Relaxed structures: MgCdSe2

Films of MgCdSe2 with (11-20) faces were cut to different thicknesses. Each has the bulk's composition, and bare surfaces. Indices refer to the conventional cell of the ordered crystal (R-3m). On the cubic axes of the simpler crystal in which Mg and Cd aren't told apart, (11-20) is of the type {110}. The in-plane lattice was held at the bulk's, and all atoms relaxed.

MgCdSe2 (R-3m), relaxed in PBEsol (GPAW):
{"group": "R-3m", "cell": {"a": 3.924, "c": 19.169}, "sites": [["Cd", "3b", 0, 0, 0.5], ["Mg", "3a", 0, 0, 0], ["Se", "6c", 0, 0, 0.2526]]}

The (11-20) surface of MgCdSe2 (R-3m), 3.9 Å film, relaxed in r2SCAN (VASP):
8
Lattice="6.843 0.0061 0 -2.2857 6.4483 0 0 0 14.9643" pbc="T T F"
Se 1.015 1.644 6.287
Se 3.542 4.81 6.287
Cd 3.422 0.003 7.073
Mg -1.143 3.224 7.066
Mg 0 0 7.898
Cd 2.279 3.227 7.891
Se 4.685 1.586 8.677
Se -0.128 4.868 8.677

The (11-20) surface of MgCdSe2 (R-3m), 5.9 Å film, relaxed in r2SCAN (VASP):
12
Lattice="6.843 0.0061 0 -2.2857 6.4483 0 0 0 16.9285" pbc="T T F"
Se 1.141 1.572 6.483
Se 3.416 4.882 6.483
Cd 3.422 0.003 6.558
Mg -1.143 3.224 6.744
Mg 0 0 8.464
Se 4.675 1.612 8.464
Cd 2.279 3.227 8.464
Se -0.117 4.842 8.464
Mg -1.143 3.224 10.184
Cd 3.422 0.003 10.371
Se 1.141 1.572 10.445
Se 3.416 4.882 10.445

The (11-20) surface of MgCdSe2 (R-3m), 7.9 Å film, relaxed in r2SCAN (VASP):
16
Lattice="6.843 0.0061 0 -2.2857 6.4483 0 0 0 18.8928" pbc="T T F"
Se 1.066 1.595 6.327
Se 3.491 4.859 6.327
Cd 3.422 0.003 6.774
Mg -1.143 3.224 6.895
Cd 2.279 3.227 8.049
Mg 0 0 8.093
Se 4.638 1.592 8.521
Se -0.081 4.862 8.521
Se 1.062 1.638 10.372
Se 3.495 4.817 10.372
Cd 3.422 0.003 10.844
Mg -1.143 3.224 10.8
Mg 0 0 11.998
Cd 2.279 3.227 12.119
Se 4.634 1.635 12.566
Se -0.076 4.819 12.566
